Relaxed structures: InGa2AlSe6

A uniaxial stress strained InGa2AlSe6 along [0001]. Positive strain is tensile. The atoms and the rest of the lattice relaxed, so that the only stress is the imposed one.

InGa2AlSe6 (R3), -1% uniaxial strain along [0001], relaxed in PBEsol (GPAW):
{"group": "R3", "cell": {"a": 6.59, "c": 17.508}, "sites": [["Al", "3a", 0, 0, 0.8519], ["Ga", "3a", 0, 0, 0.351], ["Ga", "3a", 0, 0, 0.6455], ["In", "3a", 0, 0, 0.143], ["Se", "9b", 0.0287, 0.3526, 0.9192], ["Se", "9b", 0.0529, 0.6861, 0.4169]]}

InGa2AlSe6 (R3), -2% uniaxial strain along [0001], relaxed in PBEsol (GPAW):
{"group": "R3", "cell": {"a": 6.607, "c": 17.331}, "sites": [["Al", "3a", 0, 0, 0.8524], ["Ga", "3a", 0, 0, 0.3512], ["Ga", "3a", 0, 0, 0.6451], ["In", "3a", 0, 0, 0.1423], ["Se", "9b", 0.0288, 0.3527, 0.9192], ["Se", "9b", 0.0531, 0.6863, 0.4171]]}

InGa2AlSe6 (R3), -3% uniaxial strain along [0001], relaxed in PBEsol (GPAW):
{"group": "R3", "cell": {"a": 6.625, "c": 17.154}, "sites": [["Al", "3a", 0, 0, 0.8528], ["Ga", "3a", 0, 0, 0.3515], ["Ga", "3a", 0, 0, 0.6447], ["In", "3a", 0, 0, 0.1416], ["Se", "9b", 0.0288, 0.3528, 0.9192], ["Se", "9b", 0.0532, 0.6864, 0.4173]]}

InGa2AlSe6 (R3), -3% uniaxial strain along [0001], other dimensions held, relaxed in PBEsol (GPAW):
{"group": "R3", "cell": {"a": 6.573, "c": 17.154}, "sites": [["Al", "3a", 0, 0, 0.1473], ["Ga", "3a", 0, 0, 0.3552], ["Ga", "3a", 0, 0, 0.6488], ["In", "3a", 0, 0, 0.8585], ["Se", "9b", 0.0096, 0.3142, 0.7474], ["Se", "9b", 0.0204, 0.72, 0.2493]]}
